Computed properties of Pd2AlGaTe8 (P-1)

This crystal was derived from PdAlTe4 (C2/m) by replacing 50% of the Al by Ga in an ordered pattern.

Method
Our DFT code relaxed the cell in PBEsol, with our DFT code's soft PAW datasets, plane waves to 420 eV, Gaussian smearing of 0.1 eV. That geometry also served for the hybrid HSE06 (VASP). A copy was also relaxed with the machine-learned potential PET-OMat-S and r2SCAN (our DFT code).

Computing times, on virtual CPUs of a shared AMD EPYC server
Method | k-points | One run
PBEsol (our DFT code) | 5×5×4 | 1.8 min on 1 CPU
r2SCAN (our DFT code) | 5×5×4 | 55 s on 2 CPUs
HSE06 (VASP) | 6×6×4 | not given
PET-OMat-S | n/a | under 1 s on 1 CPU
One run is the wall time to compute the 12-atom cell from scratch, at fixed geometry with those k-points, plus any analysis of its bands, orbitals and charges, which differs between methods. HSE06 (VASP) takes its exact exchange from every second k-point along each axis.

HSE06 tends to make a metal's bands too wide and its moments too large, so a GGA is often nearer to measurement. The density of states is a broadened average over interpolated bands, and can be 20% or more from the value at the Fermi level itself. A review of the runs doubts the density of states, volume per atom, bulk modulus and shear modulus from r2SCAN (our DFT code) and HSE06 (our DFT code), as this method may have relaxed the cell to another structure than the given one.

Structure
Triclinic, P-1 (No. 2), with a = 6.629 Å, b = 6.674 Å, c = 8.055 Å, α = 107.8°, β = 106.7°, γ = 105.5°
Ga 1e (1/2, 1/2, 0)
Al 1b (0, 0, 1/2)
Pd 1a (0, 0, 0), 1h (1/2, 1/2, 1/2)
Te 2i (0.024, 0.294, 0.838), 2i (0.476, 0.198, 0.658), 2i (0.465, 0.191, 0.170), 2i (0.034, 0.307, 0.333)

Properties
Property | PBEsol | HSE06 | PET-OMat-S | r2SCAN
Formation energy (eV/atom) | −0.290 | n/a | −0.282 | −0.284
Volume per atom (Å³) | 24.93 | n/a | 26.27 | 26.24
Bulk modulus (GPa) | 63 | n/a | 56 | 45
Density of states within 0.4 eV of E_F (states/eV per atom) | 0.47 | 0.35 | n/a | 0.45
Shear modulus (GPa) | 24 | n/a | 20 | 15
Debye temperature from elasticity (K) | 208 | n/a | 191 | 167

It has no band gap in PBEsol, and the states at the Fermi level are mainly Te p. It has none in HSE06 either. The hybrid HSE06 in our DFT code has no result, as its relaxation didn't settle in 14 steps.

Stability
At 0 K, PBEsol finds no imaginary vibration at the zone centre.